Relaxed structures: In4TeSeS2

One point defect at a time was put into a sheet of In4TeSeS2: Te-on-S antisite (site 1 of 2); In vacancy (next to 1 In, 1 S and 2 Te). The perfect cell has 32 atoms. Its lattice was held, and the atoms relaxed.

A sheet of In4TeSeS2, relaxed in PBE (VASP):
32
Lattice="7.0295 -8.1669 0 7.0295 8.1669 0 0 0 18.5581" pbc="T T F"
Te 6.907 -4.083 6.441
Te 6.907 0 6.441
Te 13.936 0 6.441
Te 6.907 4.083 6.441
S 3.394 -2.042 6.895
S 10.424 -2.042 6.895
S 3.394 2.042 6.895
S 10.424 2.042 6.895
In 5.692 -6.125 7.994
In 9.3 -4.083 7.986
In 5.692 -2.042 7.994
In 2.27 0 7.986
In 9.3 0 7.986
In 5.692 2.042 7.994
In 9.3 4.083 7.986
In 5.692 6.125 7.994
In 5.73 -6.125 10.817
In 9.294 -4.083 10.814
In 5.73 -2.042 10.817
In 2.265 0 10.814
In 9.294 0 10.814
In 5.73 2.042 10.817
In 9.294 4.083 10.814
In 5.73 6.125 10.817
S 3.406 -2.042 11.914
S 10.435 -2.042 11.914
S 3.406 2.042 11.914
S 10.435 2.042 11.914
Se 6.923 -4.083 12.092
Se 6.923 0 12.092
Se 13.953 0 12.092
Se 6.923 4.083 12.092

A neutral Te-on-S antisite (site 1 of 2) in a sheet of In4TeSeS2, 32-atom cell, relaxed in PBE (VASP):
32
Lattice="7.0295 -8.1669 0 7.0295 8.1669 0 0 0 18.5581" pbc="T T F"
Te 6.915 -4.082 6.432
Te 6.902 0.011 6.419
Te 13.944 -0.002 6.432
Te 6.902 4.072 6.419
S 10.435 2.042 6.847
S 10.42 -2.053 6.868
S 3.39 -2.03 6.868
S 3.394 2.042 6.954
In 9.308 0.004 7.943
In 9.308 4.079 7.943
In 5.691 -6.125 7.972
In 9.29 -4.068 8.007
In 5.687 -2.033 7.965
In 2.26 -0.016 8.007
In 5.713 2.042 8.01
In 5.687 6.116 7.965
In 5.724 -6.125 10.795
In 9.237 -4.002 10.834
In 5.71 -2.015 10.785
In 2.207 -0.081 10.834
In 9.323 0.011 10.766
In 5.829 2.042 10.831
In 9.323 4.072 10.766
In 5.71 6.098 10.785
S 3.405 -2.084 11.911
S 10.434 -1.999 11.911
S 10.436 2.042 11.892
Se 6.857 -4.054 12.079
Se 6.986 -0.029 12.075
Se 13.886 -0.029 12.079
Se 6.986 4.113 12.075
Te 3.405 2.042 12.341

A neutral In vacancy (next to 1 In, 1 S and 2 Te) in a sheet of In4TeSeS2, 32-atom cell, spin-polarized, relaxed in PBE (VASP):
31
Lattice="7.0295 -8.1669 0 7.0295 8.1669 0 0 0 18.5581" pbc="T T F"
Te 7.189 -4.108 6.495
Te 0.16 0.025 6.495
Te 6.961 0.288 6.5
Te 6.961 3.796 6.5
S 10.533 -2.109 6.846
S 3.504 -1.974 6.846
S 10.651 2.042 6.8
In 9.427 0.017 7.826
In 9.427 4.066 7.826
In 5.837 -1.945 7.882
In 5.837 6.029 7.882
In 5.843 -6.125 8.026
S 4.093 2.042 8.09
In 9.483 -4.022 8.218
In 2.453 -0.061 8.218
In 5.208 2.042 10.441
In 9.232 0.035 10.641
In 9.232 4.048 10.641
In 5.557 -2.114 10.697
In 5.557 6.198 10.697
In 5.651 -6.125 10.86
In 9.11 -3.992 10.997
In 2.081 -0.091 10.997
Se 6.678 0.148 11.634
Se 6.678 3.936 11.634
S 3.29 -2.16 11.949
S 10.319 -1.924 11.949
S 10.309 2.042 11.852
S 3.197 2.042 11.991
Se 6.729 -4.033 12.184
Se 13.758 -0.05 12.184
